Relaxed structures: Sc5InN6

In Sc5InN6, every Sc atom was replaced by Al or Ga. Each began in the structure of Sc5InN6, and the atoms and the lattice relaxed within its symmetry.

Al5InN6 (P4/mmm), unstable to distortion according to a learned potential, relaxed in PBEsol (VASP):
{"group": "P4/mmm", "cell": {"a": 2.965, "c": 12.517}, "sites": [["Al", "1a", 0, 0, 0], ["Al", "2g", 0, 0, 0.3163], ["Al", "2h", 0.5, 0.5, 0.1574], ["In", "1d", 0.5, 0.5, 0.5], ["N", "1b", 0, 0, 0.5], ["N", "1c", 0.5, 0.5, 0], ["N", "2g", 0, 0, 0.1579], ["N", "2h", 0.5, 0.5, 0.3151]]}

Ga5InN6 (P4/mmm), unstable to distortion according to a learned potential, relaxed in PBEsol (VASP):
{"group": "P4/mmm", "cell": {"a": 3.061, "c": 12.864}, "sites": [["Ga", "1a", 0, 0, 0], ["Ga", "2g", 0, 0, 0.3206], ["Ga", "2h", 0.5, 0.5, 0.1603], ["In", "1d", 0.5, 0.5, 0.5], ["N", "1b", 0, 0, 0.5], ["N", "1c", 0.5, 0.5, 0], ["N", "2g", 0, 0, 0.1606], ["N", "2h", 0.5, 0.5, 0.3197]]}

Ga5InN6 (P4/mmm), unstable to distortion according to a learned potential, relaxed in r2SCAN (VASP):
{"group": "P4/mmm", "cell": {"a": 3.061, "c": 12.886}, "sites": [["Ga", "1a", 0, 0, 0], ["Ga", "2g", 0, 0, 0.3202], ["Ga", "2h", 0.5, 0.5, 0.1601], ["In", "1d", 0.5, 0.5, 0.5], ["N", "1b", 0, 0, 0.5], ["N", "1c", 0.5, 0.5, 0], ["N", "2g", 0, 0, 0.1604], ["N", "2h", 0.5, 0.5, 0.3193]]}

Ga5InN6 (P4/mmm), held on the lattice of Sc5InN6, relaxed in PBEsol (VASP):
{"group": "P4/mmm", "cell": {"a": 3.181, "c": 13.567}, "sites": [["Ga", "1a", 0, 0, 0], ["Ga", "2g", 0, 0, 0.3103], ["Ga", "2h", 0.5, 0.5, 0.1562], ["In", "1d", 0.5, 0.5, 0.5], ["N", "1b", 0, 0, 0.5], ["N", "1c", 0.5, 0.5, 0], ["N", "2g", 0, 0, 0.1561], ["N", "2h", 0.5, 0.5, 0.3118]]}
